Computed properties of Hf2CrPd (Fm-3m)

This crystal was derived from Hf2MnRh (Fm-3m) by replacing Rh by Pd, then replacing Mn by Cr.

We optimised the atoms and lattice with plane-wave PBEsol in our DFT code, keeping the symmetry. We then ran mTASK (VASP) on the result. For comparison we relaxed it with the hybrid HSE06 (our DFT code) and the machine-learned potential PET-OMat-S.

Computing times, on virtual CPUs of a shared AMD EPYC server
Method | k-points | One run
PBEsol (our DFT code) | 12×12×12 | 23 s on 1 CPU
mTASK (VASP) | 12×12×12 | not given
r2SCAN (our DFT code) | 12×12×12 | 22 s on 1 CPU
HSE06 (our DFT code) | 10×10×10 | 28 s on 8 CPUs
RPA@r2SCAN (VASP) | n/a | not given
PET-OMat-S | n/a | under 1 s on 1 CPU
One run is the wall time to compute the 4-atom cell from scratch, at fixed geometry with those k-points, plus any analysis of its bands, orbitals and charges, which differs between methods. The RPA's time for a cell covers about twenty starts of its program, on the primitive cell and several k-meshes, which count as one run.

The properties listed below are for a state with no moment on Cr. The Fermi velocity is from interpolated bands, which at times puts it 10 to 20% too low. HSE06 tends to make a metal's bands too wide and its moments too large, so a GGA is often nearer to measurement. mTASK is a more strongly nonlocal form of the meta-GGA TASK, made for the gaps of low-dimensional materials. The density of states is a broadened average over interpolated bands, and can be 20% or more from the value at the Fermi level itself.

Property | PBEsol | HSE06 | PET-OMat-S | mTASK
Formation energy (eV/atom) | −0.221 | −0.025 | −0.230 | n/a
Volume per atom (Å³) | 16.62 | 17.18 | 17.18 | n/a
Bulk modulus (GPa) | 168 | 156 | 152 | n/a
Density of states at E_F (states/eV per atom) | 0.76 | 0.43 | n/a | 0.45
Shear modulus (GPa) | 60 | 67 | 47 | n/a
Debye temperature from elasticity (K) | 283 | 298 | 253 | n/a
Highest phonon at Γ (cm⁻¹) | 199 | 217 | 188 | n/a
Mean Fermi velocity (10⁵ m/s) | 2.5 | 3.2 | n/a | 3.4

It has no band gap in PBEsol. It has none in HSE06 either.

At 0 K, PBEsol finds no imaginary vibration at the zone centre. The RPA's numerical error is about 5 meV per atom in a crystal with a clear gap and 15 in one without, or at times three times that, so it doesn't resolve smaller differences. Its formation energies count from magnetic elements whose own energies can be 0.1 to 0.2 eV per atom off. In RPA@r2SCAN (VASP), at the PBEsol geometry and so with some strain energy, this crystal's formation energy from the elements is −0.204 eV/atom.

The crystal is cubic (Fm-3m). Its primitive cell in extended XYZ format, in Å:
4
Lattice="-3.2153 3.2153 0 3.2153 3.2153 0 0 -3.2153 -3.2153" pbc="T T T"
Cr 0 0 0
Pd 0 3.215 0
Hf -1.608 1.608 -1.608
Hf 1.608 1.608 -1.608